Relaxed structures: Al4PAs2Sb

One point defect at a time was put into Al4PAs2Sb: As vacancy (site 2 of 2); As interstitial. The perfect cell has 32 atoms. Its lattice was held, and the atoms relaxed.

A neutral As vacancy (site 2 of 2) in Al4PAs2Sb (Pm), 32-atom cell, spin-polarized, relaxed in PBE (VASP):
31
Lattice="4.7419 0 6.6973 -2.3669 8.2011 6.6944 -2.3669 -8.2011 6.6944" pbc="T T T"
As -0.063 -0.009 2.447
Al -1.211 -2.021 3.424
Sb 2.4 0.047 5.541
P -1.197 2.05 5.826
P -1.21 -2.011 5.873
P -1.21 6.111 5.873
P -1.155 -6.151 6.052
Al -2.306 -4.07 6.644
Al 1.066 2.05 6.645
Al 1.08 -1.981 6.651
Al -2.278 0.041 6.695
Al -2.278 4.06 6.695
As -2.43 -4.091 9.141
As 1.195 -1.994 9.157
As -2.349 -0.027 9.247
As 1.175 2.05 9.151
As -2.349 4.128 9.247
As 1.195 6.095 9.157
Al 0.047 -4.215 9.535
Al 3.538 2.05 10.043
Al -3.578 -2.079 10.119
Al 0.021 0.029 10.061
Al 0.021 4.071 10.061
Al -2.835 2.05 10.477
Sb 0.033 -4.148 12.235
Sb -0.114 0.177 12.747
Sb -0.114 3.924 12.747
Al -1.287 -2.119 13.345
Al -4.673 -0.03 13.338
Al -1.59 2.05 14.273
Al -2.32 0.115 16.229

A neutral As interstitial in Al4PAs2Sb (Pm), 32-atom cell, spin-polarized, relaxed in PBE (VASP):
33
Lattice="4.7419 0 6.6973 -2.3669 8.2011 6.6944 -2.3669 -8.2011 6.6944" pbc="T T T"
As 0.043 -0.066 2.401
Al -1.194 -2.009 3.449
P -0.877 1.294 5.613
P -1.156 -6.073 5.826
P -1.283 -2.114 5.874
Sb 2.457 -0.046 5.864
Al -2.274 -4.131 6.667
Al 1.074 1.967 6.736
Al 0.904 -1.943 6.793
Al -2.305 -0.18 6.784
Al -2.425 4.772 7.071
As -2.356 -4.147 9.147
As 1.188 -6.171 9.248
As 1.181 -2.056 9.245
As 1.157 1.994 9.177
As 1.223 6.125 9.249
As -2.4 -0.049 9.261
As -2.34 4.142 9.414
Al -0.02 -4.119 9.933
Al 3.582 1.949 9.934
Al -0.031 -0.024 9.96
Al 0.086 4.076 10.035
Al -3.534 -2.137 10.132
Al -3.549 2.034 10.081
As 2.752 3.269 11.98
Sb -0.06 -4.11 12.548
P -3.493 -1.828 12.568
Sb -0.003 0.051 12.573
Sb -0.072 4.225 12.667
Al -4.52 0.125 13.337
Al -1.305 -2.02 13.484
Al -1.33 2.09 13.49
Al -2.371 -0.033 16.646
